Relaxed structures: BaAgIn6

In BaAgIn6, one Ag atom in 4 was replaced by Pd or Pt. All runs used one cell of 32 atoms, in which the atoms and the lattice relaxed.

BaAgIn6 (P4/mmm), relaxed in r2SCAN+D3(BJ)-ATM:
{"group": "P4/mmm", "cell": {"a": 4.975, "c": 8.866}, "sites": [["Ag", "1b", 0, 0, 0.5], ["Ba", "1a", 0, 0, 0], ["In", "2h", 0.5, 0.5, 0.1571], ["In", "4i", 0, 0.5, 0.3326]]}

BaAgIn6 (P4/mmm), relaxed in HSE06:
{"group": "P4/mmm", "cell": {"a": 5.019, "c": 8.924}, "sites": [["Ag", "1b", 0, 0, 0.5], ["Ba", "1a", 0, 0, 0], ["In", "2h", 0.5, 0.5, 0.157], ["In", "4i", 0, 0.5, 0.3326]]}

BaAgIn6 (P4/mmm), relaxed in HISS:
{"group": "P4/mmm", "cell": {"a": 5.002, "c": 8.871}, "sites": [["Ag", "1b", 0, 0, 0.5], ["Ba", "1a", 0, 0, 0], ["In", "2h", 0.5, 0.5, 0.1573], ["In", "4i", 0, 0.5, 0.3325]]}

Pd substituting for Ag in BaAgIn6 (P4/mmm), 1 in 4, relaxed in r2SCAN:
{"group": "I4/mmm", "cell": {"a": 9.919, "c": 17.938}, "sites": [["Ag", "2b", 0, 0, 0.5], ["Ag", "4c", 0, 0.5, 0], ["Ba", "4d", 0, 0.5, 0.25], ["Ba", "4e", 0, 0, 0.2509], ["In", "16m", 0.2497, 0.2497, 0.1721], ["In", "16n", 0, 0.2422, 0.0824], ["In", "16n", 0, 0.2511, 0.4165], ["Pd", "2a", 0, 0, 0]]}

Pd substituting for Ag in BaAgIn6 (P4/mmm), 1 in 4, relaxed in PBEsol:
{"group": "I4/mmm", "cell": {"a": 9.778, "c": 17.881}, "sites": [["Ag", "2b", 0, 0, 0.5], ["Ag", "4c", 0, 0.5, 0], ["Ba", "4d", 0, 0.5, 0.25], ["Ba", "4e", 0, 0, 0.2509], ["In", "16m", 0.2495, 0.2495, 0.173], ["In", "16n", 0, 0.2431, 0.0825], ["In", "16n", 0, 0.2511, 0.4163], ["Pd", "2a", 0, 0, 0]]}

Pd substituting for Ag in BaAgIn6 (P4/mmm), 1 in 4, relaxed in r2SCAN+D3(BJ)-ATM:
{"group": "I4/mmm", "cell": {"a": 9.855, "c": 17.887}, "sites": [["Ag", "2b", 0, 0, 0.5], ["Ag", "4c", 0, 0.5, 0], ["Ba", "4d", 0, 0.5, 0.25], ["Ba", "4e", 0, 0, 0.251], ["In", "16m", 0.2496, 0.2496, 0.1723], ["In", "16n", 0, 0.2427, 0.0825], ["In", "16n", 0, 0.251, 0.4164], ["Pd", "2a", 0, 0, 0]]}

Pd substituting for Ag in BaAgIn6 (P4/mmm), 1 in 4, relaxed in HSE06:
{"group": "I4/mmm", "cell": {"a": 9.938, "c": 17.99}, "sites": [["Ag", "2b", 0, 0, 0.5], ["Ag", "4c", 0, 0.5, 0], ["Ba", "4d", 0, 0.5, 0.25], ["Ba", "4e", 0, 0, 0.2512], ["In", "16m", 0.2496, 0.2496, 0.1723], ["In", "16n", 0, 0.2417, 0.0825], ["In", "16n", 0, 0.2511, 0.4163], ["Pd", "2a", 0, 0, 0]]}

Pd substituting for Ag in BaAgIn6 (P4/mmm), 1 in 4, relaxed in HISS:
{"group": "I4/mmm", "cell": {"a": 9.908, "c": 17.864}, "sites": [["Ag", "2b", 0, 0, 0.5], ["Ag", "4c", 0, 0.5, 0], ["Ba", "4d", 0, 0.5, 0.25], ["Ba", "4e", 0, 0, 0.2515], ["In", "16m", 0.2495, 0.2495, 0.172], ["In", "16n", 0, 0.2417, 0.0825], ["In", "16n", 0, 0.2511, 0.4163], ["Pd", "2a", 0, 0, 0]]}

Pt substituting for Ag in BaAgIn6 (P4/mmm), 1 in 4, relaxed in r2SCAN:
{"group": "I4/mmm", "cell": {"a": 9.895, "c": 18.007}, "sites": [["Ag", "2b", 0, 0, 0.5], ["Ag", "4c", 0, 0.5, 0], ["Ba", "4d", 0, 0.5, 0.25], ["Ba", "4e", 0, 0, 0.2512], ["In", "16m", 0.2494, 0.2494, 0.1724], ["In", "16n", 0, 0.2422, 0.0825], ["In", "16n", 0, 0.251, 0.4167], ["Pt", "2a", 0, 0, 0]]}

Pt substituting for Ag in BaAgIn6 (P4/mmm), 1 in 4, relaxed in PBEsol:
{"group": "I4/mmm", "cell": {"a": 9.759, "c": 17.937}, "sites": [["Ag", "2b", 0, 0, 0.5], ["Ag", "4c", 0, 0.5, 0], ["Ba", "4d", 0, 0.5, 0.25], ["Ba", "4e", 0, 0, 0.2509], ["In", "16m", 0.2493, 0.2493, 0.1733], ["In", "16n", 0, 0.2434, 0.0827], ["In", "16n", 0, 0.2509, 0.4165], ["Pt", "2a", 0, 0, 0]]}

Pt substituting for Ag in BaAgIn6 (P4/mmm), 1 in 4, relaxed in r2SCAN+D3(BJ)-ATM:
{"group": "I4/mmm", "cell": {"a": 9.836, "c": 17.938}, "sites": [["Ag", "2b", 0, 0, 0.5], ["Ag", "4c", 0, 0.5, 0], ["Ba", "4d", 0, 0.5, 0.25], ["Ba", "4e", 0, 0, 0.251], ["In", "16m", 0.2494, 0.2494, 0.1726], ["In", "16n", 0, 0.2428, 0.0826], ["In", "16n", 0, 0.2509, 0.4166], ["Pt", "2a", 0, 0, 0]]}

Pt substituting for Ag in BaAgIn6 (P4/mmm), 1 in 4, relaxed in HSE06:
{"group": "I4/mmm", "cell": {"a": 9.904, "c": 18.074}, "sites": [["Ag", "2b", 0, 0, 0.5], ["Ag", "4c", 0, 0.5, 0], ["Ba", "4d", 0, 0.5, 0.25], ["Ba", "4e", 0, 0, 0.2514], ["In", "16m", 0.2493, 0.2493, 0.1728], ["In", "16n", 0, 0.2415, 0.0825], ["In", "16n", 0, 0.2511, 0.4166], ["Pt", "2a", 0, 0, 0]]}

Pt substituting for Ag in BaAgIn6 (P4/mmm), 1 in 4, relaxed in HISS:
{"group": "I4/mmm", "cell": {"a": 9.873, "c": 17.943}, "sites": [["Ag", "2b", 0, 0, 0.5], ["Ag", "4c", 0, 0.5, 0], ["Ba", "4d", 0, 0.5, 0.25], ["Ba", "4e", 0, 0, 0.2514], ["In", "16m", 0.2494, 0.2494, 0.1725], ["In", "16n", 0, 0.2412, 0.0826], ["In", "16n", 0, 0.251, 0.4165], ["Pt", "2a", 0, 0, 0]]}
